Relaxed structures: CeRuPO

Hydrostatic pressure was applied to CeRuPO. The atoms and the lattice relaxed at each pressure.

CeRuPO (P4/nmm), spin-polarized, relaxed in PBEsol (GPAW):
{"group": "P4/nmm", "origin": 2, "cell": {"a": 3.975, "c": 7.879}, "sites": [["Ce", "2c", 0.25, 0.25, 0.848], ["O", "2a", 0.25, 0.75, 0], ["P", "2c", 0.25, 0.25, 0.3503], ["Ru", "2b", 0.25, 0.75, 0.5]]}

CeRuPO (P4/nmm), spin-polarized, relaxed in LDA (VASP):
{"group": "P4/nmm", "origin": 2, "cell": {"a": 3.954, "c": 7.792}, "sites": [["Ce", "2c", 0.25, 0.25, 0.8477], ["O", "2a", 0.25, 0.75, 0], ["P", "2c", 0.25, 0.25, 0.3489], ["Ru", "2b", 0.25, 0.75, 0.5]]}

CeRuPO (P4/nmm), spin-polarized, relaxed in r2SCAN+rVV10 (VASP):
{"group": "P4/nmm", "origin": 2, "cell": {"a": 3.997, "c": 7.988}, "sites": [["Ce", "2c", 0.25, 0.25, 0.8489], ["O", "2a", 0.25, 0.75, 0], ["P", "2c", 0.25, 0.25, 0.3535], ["Ru", "2b", 0.25, 0.75, 0.5]]}

CeRuPO (P4/nmm), at 5 GPa, spin-polarized, relaxed in PBEsol (GPAW):
{"group": "P4/nmm", "origin": 2, "cell": {"a": 3.946, "c": 7.708}, "sites": [["Ce", "2c", 0.25, 0.25, 0.8461], ["O", "2a", 0.25, 0.75, 0], ["P", "2c", 0.25, 0.25, 0.3463], ["Ru", "2b", 0.25, 0.75, 0.5]]}

CeRuPO (P4/nmm), at 5 GPa, spin-polarized, relaxed in LDA (VASP):
{"group": "P4/nmm", "origin": 2, "cell": {"a": 3.929, "c": 7.633}, "sites": [["Ce", "2c", 0.25, 0.25, 0.8461], ["O", "2a", 0.25, 0.75, 0], ["P", "2c", 0.25, 0.25, 0.3453], ["Ru", "2b", 0.25, 0.75, 0.5]]}

CeRuPO (P4/nmm), at 10 GPa, spin-polarized, relaxed in PBEsol (GPAW):
{"group": "P4/nmm", "origin": 2, "cell": {"a": 3.922, "c": 7.564}, "sites": [["Ce", "2c", 0.25, 0.25, 0.8447], ["O", "2a", 0.25, 0.75, 0], ["P", "2c", 0.25, 0.25, 0.343], ["Ru", "2b", 0.25, 0.75, 0.5]]}

CeRuPO (P4/nmm), at 10 GPa, spin-polarized, relaxed in LDA (VASP):
{"group": "P4/nmm", "origin": 2, "cell": {"a": 3.908, "c": 7.497}, "sites": [["Ce", "2c", 0.25, 0.25, 0.8449], ["O", "2a", 0.25, 0.75, 0], ["P", "2c", 0.25, 0.25, 0.3422], ["Ru", "2b", 0.25, 0.75, 0.5]]}

CeRuPO (P4/nmm), at 15 GPa, spin-polarized, relaxed in PBEsol (GPAW):
{"group": "P4/nmm", "origin": 2, "cell": {"a": 3.902, "c": 7.44}, "sites": [["Ce", "2c", 0.25, 0.25, 0.8437], ["O", "2a", 0.25, 0.75, 0], ["P", "2c", 0.25, 0.25, 0.3402], ["Ru", "2b", 0.25, 0.75, 0.5]]}

CeRuPO (P4/nmm), at 15 GPa, spin-polarized, relaxed in LDA (VASP):
{"group": "P4/nmm", "origin": 2, "cell": {"a": 3.889, "c": 7.377}, "sites": [["Ce", "2c", 0.25, 0.25, 0.844], ["O", "2a", 0.25, 0.75, 0], ["P", "2c", 0.25, 0.25, 0.3394], ["Ru", "2b", 0.25, 0.75, 0.5]]}

CeRuPO (P4/nmm), at 20 GPa, spin-polarized, relaxed in PBEsol (GPAW):
{"group": "P4/nmm", "origin": 2, "cell": {"a": 3.885, "c": 7.33}, "sites": [["Ce", "2c", 0.25, 0.25, 0.8428], ["O", "2a", 0.25, 0.75, 0], ["P", "2c", 0.25, 0.25, 0.3377], ["Ru", "2b", 0.25, 0.75, 0.5]]}

CeRuPO (P4/nmm), at 20 GPa, spin-polarized, relaxed in LDA (VASP):
{"group": "P4/nmm", "origin": 2, "cell": {"a": 3.873, "c": 7.268}, "sites": [["Ce", "2c", 0.25, 0.25, 0.8432], ["O", "2a", 0.25, 0.75, 0], ["P", "2c", 0.25, 0.25, 0.3368], ["Ru", "2b", 0.25, 0.75, 0.5]]}

CeRuPO (P4/nmm), at 20 GPa, spin-polarized, relaxed in r2SCAN+rVV10 (VASP) (doubtful):
{"group": "P4/nmm", "origin": 2, "cell": {"a": 3.903, "c": 7.421}, "sites": [["Ce", "2c", 0.25, 0.25, 0.8434], ["O", "2a", 0.25, 0.75, 0], ["P", "2c", 0.25, 0.25, 0.3412], ["Ru", "2b", 0.25, 0.75, 0.5]]}
